PbScO3 (Pm-3m)

PbScO3 was derived from PbBiO3 (Fm-3m; itself made from BaBiO3 by substitution) by replacing Bi by Sb, then replacing Sb by Sc.

We optimised the atoms and lattice with plane-wave PBEsol in VASP, keeping the symmetry. For comparison we relaxed it with the machine-learned potential MACE-MPA-0.

Computing times, on virtual CPUs of a shared server
Method | k-points | One run
PBEsol (VASP) | 7×7×7 | 89 s on 1 CPU
MACE-MPA-0 | n/a | under 1 s on 1 CPU
One run is the wall time to compute the 10-atom cell from scratch, at fixed geometry with those k-points, plus any analysis of its bands, orbitals and charges, which differs between methods.

A machine-learned potential finds that this structure, once disturbed, distorts and gains at least 217 meV per atom. The density of states is a broadened average over interpolated bands, and can be 20% or more from the value at the Fermi level itself. The orbitals' densities at the program's own Fermi level add up to more than the PBEsol density of states. Two such values in three are over 10% too low, and some by half.

The crystal is cubic (Pm-3m). Its 10-atom cell in POSCAR format:
PbScO3
1.0
0 4.0931 4.0931
4.0931 0 4.0931
4.0931 4.0931 0
O Pb Sc
6 2 2
Direct
0.75 0.75 0.25
0.25 0.25 0.75
0.25 0.75 0.75
0.75 0.25 0.25
0.75 0.25 0.75
0.25 0.75 0.25
0.75 0.75 0.75
0.25 0.25 0.25
0.5 0.5 0.5
0 0 0

Formation energy (eV/atom): PBEsol gives −2.013, MACE-MPA-0 gives −2.131
Volume per atom (Å³): PBEsol gives 13.71, MACE-MPA-0 gives 14.15
Bulk modulus (GPa): MACE-MPA-0 gives 124
Density of states within 0.4 eV of E_F (states/eV per atom): PBEsol gives 0.81

It has no band gap in PBEsol, and the states at the Fermi level are mainly O p.

At 0 K, MACE-MPA-0 finds it unstable, with imaginary vibration at the zone centre (down to 199i cm⁻¹).